Monoclinic NaFeTi2F11 from first principles

The starting structure is that of NaZr2VF11 (C2/m), with V replaced by Fe, and Zr replaced by Ti.

Method
VASP relaxed the atoms and the lattice in PBE+U, with PBE PAW potentials (F, Na_pv, Ti_pv, Fe_pv), a 520 eV cutoff, Gaussian smearing of 0.05 eV, U = 5.3 eV on Fe d and 5×5×4 k-points along the computed cell's own vectors. r2SCAN was run once at that geometry, with no U, from the same starting spins. The spins are collinear and spin–orbit coupling is left out, so no moment has an orbital part. An atom's moment is the part within a sphere round it, so the atoms' moments needn't add up to the cell's. In a test, such moments on V to Ni lay typically 0.2 to 0.4 μB from measured ordered moments.

Computing times, on virtual CPUs of a shared Intel Xeon server
Method | k-points | Work | Runs | Total CPU time
PBE+U (VASP) | 5×5×4 | 1 cell of 15 atoms, relaxed | 3 | 54 min
r2SCAN (VASP) | 5×5×4 | 1 cell of 15 atoms, fixed geometry | 1 | 68 min
A total includes any relaxation, mostly from another method's geometry, and further runs for band edges, spin states, other properties or references, whose cells and meshes can differ.

The PBE+U formation energy is against the pure elements, each relaxed by the same method but with no U on Fe. It includes the fitted corrections of Wang et al. (2021) that the Materials Project uses: −0.462 eV for each F and −2.256 eV for each Fe. In a test on known compounds, such values lay typically 0.05 eV per atom from measured enthalpies, and over 0.18 in one case of ten. It doesn't show whether the crystal is stable against other compounds.

Structure
The crystal is monoclinic, C2/m (No. 12), with a = 8.982 Å, b = 6.633 Å, c = 7.491 Å, β = 115.5°. These and the sites are of the conventional cell, and the computed one has 15 atoms.

Element | Site | Position | Spin moment in PBE+U (μB) | Spin moment in r2SCAN (μB)
F | 8j | 0.0120, 0.2127, 0.3024 | 0.02 | 0.03
F | 2d | 0, 1/2, 1/2 | 0.00 | 0.00
F | 4g | 0, 0.3343, 0 | 0.00 | 0.00
F | 4i | 0.2634, 0, 0.6536 | 0.01 | 0.02
F | 4i | 0.2799, 0, 0.1167 | 0.00 | 0.00
Na | 2a | 0, 0, 0 | 0.00 | 0.00
Ti | 4i | 0.5043, 0, 0.2341 | 0.02 | −0.03
Fe | 2c | 0, 0, 1/2 | 3.80 | 3.79

Results
Property | Method and value
Net spin moment of the 15-atom cell | PBE+U gives 4.00 μB, r2SCAN gives 4.01 μB
Formation energy | PBE+U gives −3.413 eV/atom
Volume | PBE+U gives 13.42 Å³ per atom

In PBE+U the state given has parallel spins, and a gap at the computed k-points. Its spins started with sizes of 0.6 μB on Ti and 5 μB on Fe. The crystal was relaxed from a start with parallel spins. No other order was tried, so the true one is left open. The relaxation kept the symmetry of the atoms and their starting spins. Any distortions of under 0.02 Å were then averaged out.